Relaxed structures: In2O3

One point defect at a time was put into In2O3: In vacancy (site 2 of 2); O interstitial. The perfect cell has 40 atoms. Its lattice was held, and the atoms relaxed.

A neutral O interstitial in In2O3 (Ia-3), 40-atom cell, relaxed in PBE (VASP):
41
Lattice="-5.1492 5.1492 5.1492 5.1492 -5.1492 5.1492 5.1492 5.1492 -5.1492" pbc="T T T"
In 4.942 4.99 -2.397
In 2.512 7.74 -2.449
O 1.69 1.221 -1.199
O 6.309 1.58 -1.2
O 4.035 3.501 -1.155
O 3.615 6.339 -1.168
In 7.722 0.327 -0.011
In 2.621 4.822 0.027
In 5.187 2.561 0.394
In 0.022 7.74 0.373
O 1.636 6.379 1.132
O 8.737 -1.165 1.171
O 3.56 1.221 1.156
O -0.123 1.257 1.196
O 1.18 3.629 1.187
O 1.287 -1.205 1.639
O 6.366 1.143 1.621
O 3.968 4.012 1.614
O -1.167 6.3 1.595
In -2.539 7.742 2.543
In 4.811 0.023 2.582
In 2.567 2.563 2.572
In 0.369 5.149 2.573
O 6.445 -1.076 3.519
O -1.193 4.014 3.581
O 3.99 6.288 3.575
O 1.294 1.099 3.655
O 4.055 1.622 3.949
O 3.622 -1.188 3.991
O 6.281 3.611 3.992
O 1.606 3.925 4.006
In 5.285 -2.509 4.682
In 0.032 2.573 4.809
In 2.641 0.334 5.185
In -2.557 4.825 5.177
O 3.708 -3.194 6.169
O 1.609 -1.202 6.316
O 1.16 1.609 6.373
O -1.09 3.568 6.36
In 0.377 0.023 7.719
In -2.505 2.546 7.733
